Er2Fe11Ni6 (R-3m)

The starting structure is that of Tb2Fe17 (R-3m), with Tb replaced by Er, and the Fe on one of its sites replaced by Ni.

Method
VASP relaxed the atoms and the lattice in PBE, with PBE PAW potentials (Fe_pv, Ni_pv, Er_3), a 520 eV cutoff, Gaussian smearing of 0.1 eV and 4×4×4 k-points along the computed cell's own vectors. The spins are collinear and spin–orbit coupling is left out, so no moment has an orbital part. An atom's moment is the part within a sphere round it, so the atoms' moments needn't add up to the cell's. In a test, such moments on V to Ni lay typically 0.2 to 0.4 μB from measured ordered moments.

Computing times, on virtual CPUs of a shared Intel Xeon server
Method | k-points | Work | Runs | Total CPU time
PBE (VASP) | 4×4×4 | 1 cell of 19 atoms, relaxed | 3 | 93 min
A total includes any relaxation, mostly from another method's geometry, and further runs for band edges, spin states, other properties or references, whose cells and meshes can differ.

The 4f electrons of Er are frozen in the core, as in Er³⁺, so no computed moment includes theirs. By Hund's rules the free ion has 9 μB, from spin and orbit together, and a crystal's field can lower that. The PBE formation energy is against the pure elements, each relaxed by the same method, and has no fitted corrections. In a test on known compounds, such values lay typically 0.05 eV per atom from measured enthalpies, and over 0.18 in one case of ten. It doesn't show whether the crystal is stable against other compounds.

Structure
The crystal is trigonal, R-3m (No. 166, hexagonal axes), with a = 8.394 Å, c = 12.114 Å. These and the sites are of the conventional cell, and the computed one has 19 atoms.

Element | Site | Position | Spin moment in PBE, without the 4f electrons of Er (μB)
Fe | 6c | 0, 0, 0.0972 | 2.61
Fe | 18f | 0, 0.2923, 0 | 2.44
Fe | 9d | 0, 1/2, 1/2 | 2.12
Ni | 18h | 0.5025, 0.0050, 0.1504 | 0.55
Er | 6c | 0, 0, 0.3491 | −0.29

Results
Property | Method and value
Net spin moment of the 19-atom cell, without the 4f electrons of Er | PBE gives 28.32 μB
Formation energy | PBE gives −0.131 eV/atom
Volume | PBE gives 12.97 Å³ per atom

In PBE the state given has parallel spins, and no gap or one of under 0.1 eV. Its spins started with sizes of 3 μB on Fe and 1.5 μB on Ni. The crystal was relaxed from a start with parallel spins. No other order was tried, so the true one is left open. The relaxation kept the symmetry of the atoms and their starting spins. Any distortions of under 0.02 Å were then averaged out.